Relaxed structures: Cu2SiS3

In Cu2SiS3, one Si atom in 6 was replaced by V, Fe or In. All runs used one cell of 36 atoms, in which the atoms and the lattice relaxed.

Cu2SiS3 (Cc), relaxed in r2SCAN+rVV10:
{"group": "Cc", "cell": {"a": 6.283, "b": 11.063, "c": 6.266, "beta": 108.35}, "sites": [["Cu", "4a", 0.4975, 0.4126, 0.4991], ["Cu", "4a", 0.4984, 0.2446, 0.0015], ["S", "4a", 0.1117, 0.4241, 0.3548], ["S", "4a", 0.1163, 0.2607, 0.8813], ["S", "4a", 0.1253, 0.0843, 0.382], ["Si", "4a", 0.4765, 0.085, 0.4789]]}

V substituting for Si in Cu2SiS3 (Cc), 1 in 6, spin-polarized, relaxed in r2SCAN:
36
Lattice="1.1633 -5.5564 5.9949 1.1623 5.553 5.992 -8.3204 -0.0009 6.0101" pbc="T T T"
Cu -0.991 -0.958 3.011
S -2.046 0.944 3.69
Cu -1.956 -2.79 5.982
Cu -2.002 0.92 5.978
V -5.058 -0.968 6.115
S 0.205 -2.647 6.718
S -2.956 2.886 6.665
S 0.128 4.62 6.714
S -2.965 -0.943 6.763
S 0.167 0.831 6.882
S -6.19 0.883 6.942
Cu -2.97 2.826 8.931
Cu -6.151 -2.745 9.013
Cu 0.196 -2.722 8.988
Cu -2.999 -0.95 9.028
Si -2.909 -4.637 9.084
Si 0.273 0.943 9.129
Si -6.078 0.988 9.124
S -3.958 -2.913 9.706
S -4.044 0.96 9.709
S -0.806 2.656 9.697
S -7.134 2.689 9.775
S -3.967 4.708 9.754
S -7.151 -0.828 9.883
S -0.82 -0.841 9.871
Cu -7.147 -4.578 12.04
Cu -3.994 -2.856 11.985
Cu -4.002 0.957 11.997
Cu -7.136 2.712 12.043
Si -0.721 -0.95 12.111
Si -7.051 -0.941 12.122
S -5.032 -0.95 12.702
S -1.806 0.85 12.828
S -5.01 2.817 12.756
Cu -4.977 -0.968 14.979
S -6.034 0.916 15.736

V substituting for Si in Cu2SiS3 (Cc), 1 in 6, spin-polarized, relaxed in PBEsol:
36
Lattice="1.1372 -5.4988 5.9505 1.1361 5.5023 5.9539 -8.2693 0.0027 5.9951" pbc="T T T"
Cu -0.99 -0.936 2.987
S -2.015 0.945 3.685
Cu -1.953 -2.784 5.949
Cu -1.999 0.901 5.946
V -5.037 -0.943 6.085
S -2.965 2.829 6.645
S 0.174 -2.648 6.687
S -2.963 -0.95 6.728
S 0.134 4.572 6.68
S 0.129 0.836 6.823
S -6.161 0.874 6.888
Cu 0.169 -2.674 8.935
Cu -2.97 2.816 8.883
Si -2.913 -4.577 9.039
Cu -6.122 -2.695 8.961
Cu -2.997 -0.925 8.977
Si 0.243 0.948 9.072
Si -6.053 0.986 9.083
S -3.966 -2.847 9.663
S -4.013 0.964 9.669
S -7.111 2.692 9.743
S -0.837 2.666 9.651
S -3.97 4.651 9.728
S -7.131 -0.832 9.823
S -0.855 -0.84 9.797
Cu -3.997 -2.831 11.916
Cu -4 0.946 11.931
Cu -7.125 -4.534 11.965
Si -0.754 -0.942 12.039
Cu -7.119 2.675 11.989
Si -7.029 -0.933 12.063
S -5 -0.94 12.647
S -1.843 0.861 12.745
S -4.999 2.802 12.679
Cu -4.977 -0.945 14.899
S -5.999 0.928 15.652

V substituting for Si in Cu2SiS3 (Cc), 1 in 6, spin-polarized, relaxed in r2SCAN+rVV10:
36
Lattice="1.1575 -5.5356 5.9719 1.156 5.5323 5.9692 -8.2894 -0.0004 5.9895" pbc="T T T"
Cu -0.983 -0.953 3.002
S -2.033 0.943 3.677
Cu -1.951 -2.786 5.961
Cu -1.992 0.916 5.955
V -5.037 -0.964 6.094
S -2.95 2.869 6.639
S 0.199 -2.643 6.693
S -2.95 -0.941 6.741
S 0.131 4.602 6.69
S 0.161 0.829 6.853
S -6.17 0.879 6.915
Cu -2.962 2.818 8.896
Cu -6.132 -2.729 8.98
Cu 0.19 -2.705 8.955
Cu -2.985 -0.946 8.999
Si -2.9 -4.617 9.051
Si 0.269 0.942 9.094
Si -6.057 0.986 9.092
S -3.949 -2.896 9.67
S -4.026 0.958 9.675
S -7.112 2.685 9.741
S -0.81 2.653 9.662
S -3.955 4.688 9.72
S -7.127 -0.826 9.845
S -0.822 -0.839 9.832
Cu -3.984 -2.851 11.94
Cu -7.122 -4.562 11.994
Cu -3.985 0.952 11.955
Cu -7.117 2.698 12.001
Si -7.026 -0.938 12.077
Si -0.722 -0.949 12.066
S -5.009 -0.948 12.656
S -4.995 2.804 12.707
S -1.804 0.848 12.778
Cu -4.959 -0.964 14.924
S -6.008 0.915 15.677

Fe substituting for Si in Cu2SiS3 (Cc), 1 in 6, spin-polarized, relaxed in r2SCAN:
36
Lattice="1.1624 -5.5469 5.9845 1.1559 5.5544 5.9927 -8.3253 0.0093 6.0112" pbc="T T T"
Cu -0.997 -0.954 3.012
S -2.057 0.943 3.696
Cu 1.167 -4.573 6.039
Cu -1.949 -2.77 5.982
Cu -1.994 0.927 5.988
Fe -5.066 -0.918 6.078
S 0.205 -2.637 6.719
S -2.969 -0.938 6.745
S -2.961 2.888 6.669
S 0.119 4.616 6.719
S 0.169 0.842 6.883
S -6.203 0.92 6.947
Cu -2.983 2.821 8.933
Cu -6.142 -2.767 9.001
Cu 0.203 -2.719 8.99
Cu -3.005 -0.954 8.981
Si -2.924 -4.637 9.07
Si 0.263 0.945 9.128
Si -6.082 0.997 9.107
S -3.964 -2.896 9.699
S -4.051 0.954 9.709
S -0.814 2.659 9.698
S -3.994 4.712 9.738
S -7.137 2.696 9.792
S -7.157 -0.822 9.874
S -0.835 -0.837 9.868
Cu -3.995 -2.82 11.976
Cu -4.027 0.992 11.996
Si -7.059 -0.921 12.109
Si -0.734 -0.929 12.106
Cu -7.112 2.723 12.059
S -5.041 -0.925 12.691
S -1.82 0.876 12.811
S -4.99 2.85 12.762
Cu -5.007 -0.953 14.963
S -6.051 0.923 15.748

Fe substituting for Si in Cu2SiS3 (Cc), 1 in 6, spin-polarized, relaxed in PBEsol:
36
Lattice="1.1361 -5.4916 5.943 1.1247 5.4962 5.9495 -8.2653 0.012 5.9971" pbc="T T T"
Cu -0.996 -0.936 2.988
S -2.024 0.94 3.692
Cu 1.14 -4.53 5.985
Cu -1.951 -2.758 5.959
Fe -5.049 -0.889 6.048
Cu -1.991 0.896 5.958
S -2.972 2.824 6.646
S 0.17 -2.638 6.692
S -2.991 -0.944 6.702
S 0.126 4.56 6.68
S 0.131 0.846 6.822
S -6.164 0.904 6.89
Cu -6.119 -2.721 8.947
Cu 0.179 -2.676 8.94
Cu -2.993 -0.934 8.925
Cu -2.987 2.813 8.885
Si -2.926 -4.589 9.032
Si 0.229 0.944 9.072
Si -6.049 0.987 9.058
S -3.968 -2.838 9.652
S -4.015 0.95 9.663
S -0.851 2.662 9.653
S -3.999 4.647 9.721
S -7.127 -0.833 9.809
S -0.87 -0.846 9.79
S -7.103 2.69 9.761
Cu -4.001 -2.802 11.904
Cu -4.023 0.978 11.927
Si -7.031 -0.916 12.047
Si -0.766 -0.933 12.032
Cu -7.073 2.681 12.008
S -5.006 -0.918 12.635
S -1.858 0.874 12.728
S -4.956 2.838 12.681
Cu -4.998 -0.942 14.882
S -6.013 0.921 15.665

Fe substituting for Si in Cu2SiS3 (Cc), 1 in 6, spin-polarized, relaxed in r2SCAN+rVV10:
36
Lattice="1.1565 -5.5257 5.9622 1.1495 5.5325 5.9699 -8.2944 0.0094 5.9911" pbc="T T T"
Cu -0.991 -0.95 3.001
S -2.045 0.94 3.684
Cu 1.163 -4.557 6.014
Cu -1.946 -2.766 5.961
Cu -1.981 0.923 5.966
Fe -5.048 -0.914 6.054
S -2.956 2.87 6.645
S 0.199 -2.633 6.695
S -2.958 -0.935 6.722
S 0.123 4.597 6.695
S 0.164 0.84 6.854
S -6.182 0.916 6.918
Cu -2.976 2.811 8.901
Si -2.915 -4.617 9.037
Cu -6.127 -2.748 8.974
Cu 0.197 -2.703 8.957
Cu -2.99 -0.95 8.953
Si 0.258 0.943 9.093
Si -6.06 0.993 9.075
S -3.955 -2.88 9.664
S -4.032 0.95 9.676
S -0.818 2.654 9.663
S -3.985 4.691 9.703
S -7.134 -0.821 9.836
S -0.838 -0.837 9.829
S -7.115 2.69 9.759
Cu -3.984 -2.813 11.931
Cu -4.011 0.987 11.953
Cu -7.089 2.709 12.019
Si -7.035 -0.919 12.065
Si -0.735 -0.928 12.061
S -5.019 -0.922 12.646
S -4.973 2.837 12.718
S -1.819 0.874 12.761
Cu -4.991 -0.951 14.908
S -6.026 0.919 15.691

In substituting for Si in Cu2SiS3 (Cc), 1 in 6, relaxed in r2SCAN:
36
Lattice="1.1595 -5.5726 6.0111 1.1627 5.5794 6.0167 -8.4116 0.0006 6.0507" pbc="T T T"
Cu -1.024 -0.955 3.041
S -2.097 0.954 3.691
Cu -1.931 -2.825 5.978
Cu -1.993 0.988 5.979
Cu 1.108 -4.613 6.066
Cu 1.148 2.739 6.064
In -5.092 -0.981 6.151
S -2.981 2.905 6.681
S 0.217 -2.648 6.755
S -2.8 -0.93 6.825
S 0.096 4.635 6.769
S 0.177 0.834 6.926
S -6.335 1.019 7.022
Cu 0.184 -2.732 9.029
Cu -2.99 2.789 8.953
Si -2.964 -4.633 9.071
Cu -6.233 -2.775 9.138
Cu -3.036 -0.963 9.066
Si 0.258 0.939 9.165
Si -6.167 1.021 9.187
S -4.041 4.734 9.645
S -4.017 -2.914 9.746
S -4.115 0.955 9.748
S -0.826 2.662 9.728
S -7.248 -0.819 9.942
S -0.848 -0.838 9.923
S -7.229 2.723 9.859
Cu -4.012 -2.807 12.024
Cu -4.067 0.948 12.033
Si -7.138 -0.936 12.189
Si -0.756 -0.927 12.155
S -5.115 -0.948 12.746
S -1.854 0.888 12.834
S -5.169 2.689 12.916
Cu -5.124 -0.949 15.014
S -6.146 0.906 15.853

In substituting for Si in Cu2SiS3 (Cc), 1 in 6, relaxed in PBEsol:
36
Lattice="1.1351 -5.5235 5.97 1.1379 5.5278 5.9735 -8.3672 -0.0002 6.0341" pbc="T T T"
Cu -1.021 -0.938 3.022
S -2.065 0.954 3.682
Cu -1.934 -2.818 5.948
Cu -1.985 0.968 5.943
Cu 1.079 -4.582 6.019
Cu 1.121 2.702 6.019
In -5.073 -0.975 6.127
S 0.184 -2.653 6.724
S -2.989 2.843 6.655
S 0.102 4.582 6.734
S -2.781 -0.932 6.796
S 0.141 0.84 6.861
S -6.318 1.025 6.971
Cu -2.993 2.774 8.905
Si -2.97 -4.584 9.024
Cu 0.159 -2.695 8.975
Cu -3.032 -0.948 9.018
Cu -6.215 -2.74 9.1
Si 0.227 0.937 9.105
Si -6.146 1.009 9.142
S -4.055 4.675 9.581
S -4.026 -2.856 9.706
S -4.085 0.951 9.7
S -0.857 2.668 9.677
S -0.882 -0.85 9.849
S -7.209 2.72 9.817
S -7.232 -0.833 9.876
Cu -4.016 -2.79 11.96
Cu -4.065 0.93 11.962
Si -7.125 -0.936 12.122
Si -0.787 -0.93 12.084
S -5.091 -0.946 12.679
S -1.891 0.892 12.743
S -5.169 2.646 12.851
Cu -5.132 -0.936 14.925
S -6.121 0.904 15.773

In substituting for Si in Cu2SiS3 (Cc), 1 in 6, relaxed in r2SCAN+rVV10:
36
Lattice="1.1514 -5.552 5.9884 1.1563 5.557 5.9921 -8.3815 -0.0016 6.0312" pbc="T T T"
Cu -1.015 -0.951 3.033
S -2.084 0.951 3.678
Cu 1.101 -4.598 6.043
Cu -1.929 -2.819 5.956
Cu -1.98 0.982 5.955
Cu 1.138 2.726 6.039
In -5.074 -0.981 6.13
S 0.209 -2.645 6.731
S -2.975 2.885 6.656
S 0.098 4.614 6.746
S -2.787 -0.928 6.803
S 0.17 0.832 6.895
S -6.315 1.016 6.993
Cu -2.983 2.776 8.919
Si -2.959 -4.615 9.037
Cu 0.176 -2.719 8.996
Cu -3.026 -0.959 9.037
Cu -6.217 -2.762 9.111
Si 0.251 0.935 9.129
Si -6.147 1.012 9.154
S -4.034 4.709 9.606
S -4.011 -2.897 9.711
S -4.099 0.951 9.713
S -0.829 2.657 9.691
S -7.207 2.714 9.823
S -7.226 -0.821 9.905
S -0.854 -0.841 9.883
Cu -4.003 -2.802 11.979
Cu -4.05 0.942 11.989
Si -7.118 -0.937 12.142
Si -0.761 -0.927 12.11
S -5.096 -0.948 12.697
S -1.855 0.887 12.782
S -5.155 2.673 12.87
Cu -5.111 -0.949 14.958
S -6.124 0.9 15.797
